Crystal record: W2Se5O (I4/mmm)

This crystal was built from WO3 (Pm-3m) by replacing 83.3% of the O by Se in an ordered pattern.

Structure relaxed by r2SCAN in a DFT program. Relaxed separately: the machine-learned potential PET-OMAD-S and the hybrid HSE06.

Computing times, on virtual CPUs of a shared AMD EPYC server
Method | k-points | One run
r2SCAN | 9×9×9 | 2.6 min on 1 CPU
r2SCAN (second run) | 9×9×9 | 82 s on 1 CPU
HSE06 | 9×9×9 | 95 s on 16 CPUs
PET-OMAD-S | n/a | under 1 s on 1 CPU
One run is the wall time to compute the 8-atom cell from scratch, at fixed geometry with those k-points, plus any analysis of its bands, orbitals and charges, which differs between methods.

A machine-learned potential finds that this structure, once disturbed, distorts and gains at least 280 meV per atom.

Property | r2SCAN | PET-OMAD-S | HSE06
Formation energy (eV/atom) | −0.142 | n/a | −0.011
Volume per atom (Å³) | 26.24 | 25.85 | 25.89
Bulk modulus (GPa) | n/a | 98 | n/a

It has no band gap in r2SCAN.

At 0 K, r2SCAN finds it unstable, with imaginary vibration at the zone centre (down to 94i cm⁻¹).

The crystal is tetragonal (I4/mmm). Its primitive cell in POSCAR format:
W2Se5O
1.0
4.9478 0 4.2872
0 4.9478 4.2872
0 -4.9478 4.2872
Se O W
5 1 2
Direct
0.5 0.75 0.75
0.5 0.25 0.25
0 0.25 0.75
0 0.75 0.25
0 0.25 0.25
0 0.75 0.75
0 0.9729 0.9729
0 0.5271 0.5271

W has 1 O at 1.91 and 5 Se at 2.38 to 2.48 Å.